Crystal record: CoCu3 (Pmmn)

CoCu3 was modelled from CoNi3 (Pmmn) by replacing Ni by Cu.

Quantum ESPRESSO relaxed the cell in PBEsol, with GBRV 1.5 ultrasoft PBEsol pseudopotentials, cutoffs of 45 Ry for the orbitals and 360 Ry for the density, and Gaussian smearing of 0.1 eV. A copy was also relaxed with the machine-learned potential SevenNet-l3i5.

Computing times, on virtual CPUs of a shared Intel Xeon server
Method | k-points | One run
PBEsol (Quantum ESPRESSO) | 9×8×9 | 3.2 min on 16 CPUs
r2SCAN (VASP) | 9×8×9 | not given
SevenNet-l3i5 | n/a | under 1 s on 1 CPU
PBEsol+DMFT (w2dynamics) | 8×8×8 | not given
One run is the wall time to compute the 8-atom cell from scratch, at fixed geometry with those k-points, plus any analysis of its bands, orbitals and charges, which differs between methods. DMFT's k-points and times are for primitive cells, which can have fewer atoms, and one run covers its bands and all the iterations of its loop.

The density of states is a broadened average over interpolated bands, and can be 20% or more from the value at the Fermi level itself. Bulk CoCu3 was computed with parallel spins. At its relaxed geometry under PBEsol, one antiparallel start ends about 30 meV per magnetic atom lower, so the moment, gap and stability given are not the ground state's.

The crystal is orthorhombic (Pmmn). Its primitive cell in fractional coordinates:
a, b, c = 4.097, 5.047, 4.293 Å; α, β, γ = 90°, 90°, 90°
Co 0.5 0.5 0.1694
Co 0 0 0.8306
Cu 0.5 0 0.1673
Cu 0 0.5 0.8327
Cu 0.5 0.2501 0.6696
Cu 0 0.2499 0.3304
Cu 0.5 0.7499 0.6696
Cu 0 0.7501 0.3304

Property | PBEsol | SevenNet-l3i5
Formation energy (eV/atom) | 0.195 | 0.104
Spin moment per atom (μB) | 0.38 | n/a
Volume per atom (Å³) | 11.10 | 11.50
Bulk modulus (GPa) | n/a | 190
Density of states at E_F (states/eV per atom) | 1.40 | n/a

It has no band gap in PBEsol, and the states at the Fermi level are mainly Co d and Cu d. The force field EAM disagrees on the bulk modulus, giving 132 GPa. Dynamical mean-field theory (PBEsol+DMFT in w2dynamics; U = 7.3 eV and J = 0.88 eV on Co d) describes the paramagnet at 600 K. Such results depend on U and J. The paramagnet is a metal whose quasiparticles are damped, so its mass enhancement is rough. It has a mass enhancement of 3.1 and unscreened d moments of up to 1.1 μB.

At 0 K, SevenNet-l3i5 finds no imaginary vibration in a supercell of 64 atoms. In PBEsol it is unstable against its elements.